Relaxed structures: InAlPAs

Films of InAlPAs with (11-20) faces were cut to different thicknesses. Each has the bulk's composition, and bare surfaces. Indices refer to the conventional cell of the ordered crystal (P3m1). The in-plane lattice was held at the bulk's, and all atoms relaxed.

The (11-20) surface of InAlPAs (P3m1), 4.1 Å film, relaxed in PBEsol (GPAW):
8
Lattice="6.7209 0 0 0 7.0371 0 0 0 15.0315" pbc="T T F"
As 1.06 3.454 6.089
P 4.235 1.247 6.481
In 6.604 1.465 7.245
Al 3.223 3.217 7.169
In 6.604 4.984 7.786
Al 3.223 6.735 7.863
P 4.235 4.766 8.55
As 1.06 6.973 8.943

The (11-20) surface of InAlPAs (P3m1), 6.1 Å film, relaxed in PBEsol (GPAW):
12
Lattice="6.7209 0 0 0 7.0371 0 0 0 17.0631" pbc="T T F"
As 0.992 3.735 6.142
P 4.122 1.061 6.439
In 6.554 1.524 6.778
Al 3.195 3.131 6.974
Al 3.562 0.044 8.532
In 0.111 4.552 8.532
P 4.204 4.669 8.532
As 1.042 7.019 8.532
Al 3.195 3.131 10.089
In 6.554 1.524 10.285
P 4.122 1.061 10.624
As 0.992 3.735 10.921

The (11-20) surface of InAlPAs (P3m1), 8.1 Å film, relaxed in PBEsol (GPAW):
16
Lattice="6.7209 0 0 0 7.0371 0 0 0 19.0946" pbc="T T F"
As 0.992 3.672 6.042
P 4.117 1.109 6.531
In 6.54 1.558 6.919
Al 3.119 3.136 7.092
In 0.035 4.62 8.31
Al 3.518 0.005 8.524
P 4.181 4.685 8.543
As 1.02 7.019 8.591
As 1.02 3.501 10.504
P 4.181 1.166 10.552
Al 3.518 3.523 10.571
In 0.035 1.102 10.785
Al 3.119 6.654 12.003
In 6.54 5.076 12.176
P 4.117 4.627 12.564
As 0.992 0.154 13.052
